Crystal record: AsGaCl6 (R-3)

AsGaCl6 was derived from BiAlF6 (R-3) by replacing F by Cl, then replacing Al by Ga, then replacing Bi by As.

How was it computed?
VASP relaxed the cell in HSE06, with PBE PAW potentials (Cl, Ga_d, As), a 450 eV cutoff, Gaussian smearing of 0.02 eV, 25% exact exchange screened at 0.2 1/Å, and energies, forces and stresses corrected to twice the k-points along each axis by r2SCAN's change. A copy was also relaxed with r2SCAN (VASP).

Computing times, on virtual CPUs of a shared AMD EPYC server
Method | k-points | One run
HSE06 (VASP) | 2×2×2 | not given
r2SCAN (VASP) | 5×5×5 | not given
GLLB-SC (GPAW) | 5×5×5 | 94 s on 2 CPUs
LMBJ (VASP) | 5×5×5 | not given
DD-r2SCANH (VASP) | 3×3×3 | not given
One run is the wall time to compute the 8-atom cell from scratch, at fixed geometry with those k-points, plus any analysis of its bands, orbitals and charges, which differs between methods. One run of DD-r2SCANH (VASP) leaves out the run for its permittivity. Semilocal runs correct the energies, forces and stresses of HSE06 (VASP) for a coarse k-mesh, and a single run's time leaves them out.

A machine-learned potential finds that this structure, once disturbed, distorts and gains at least 154 meV per atom. The HSE06 k-mesh is coarse, which can put its gap about 0.1 eV off.

Where are the atoms?
The crystal is trigonal (R-3). Its primitive cell in JSON:
{"lattice_angstrom": [[3.0858, 1.7816, 5.5463], [-3.0858, 1.7816, 5.5463], [0.0, -3.5631, 5.5463]], "species": ["Cl", "Cl", "Cl", "Cl", "Cl", "Cl", "Ga", "As"], "fractional": [[0.7413, 0.1059, 0.4085], [0.2587, 0.8941, 0.5915], [0.1059, 0.4085, 0.7413], [0.8941, 0.5915, 0.2587], [0.4085, 0.7413, 0.1059], [0.5915, 0.2587, 0.8941], [0.5, 0.5, 0.5], [0.0, 0.0, 0.0]]}

What does the calculation predict?
Band gap (eV): HSE06 gives 2.83, r2SCAN gives 2.30
Formation energy (eV/atom): HSE06 gives −0.748, r2SCAN gives −0.889
Volume per atom (Å³): HSE06 gives 22.87, r2SCAN gives 22.56
Bulk modulus (GPa): HSE06 gives 31, r2SCAN gives 36

In HSE06 the gap is indirect; the valence edge is mainly Cl p; the conduction edge is mainly Cl p, Ga s and As p. The machine-learned potential SevenNet-0 disagrees on the volume per atom, giving 24.96 Å³.

What is known of its stability?
At 0 K, PBEsol in the program GPAW finds no imaginary vibration at the zone centre, though PBEsol in the program VASP finds it unstable, with imaginary vibration at the zone centre (down to 31i cm⁻¹).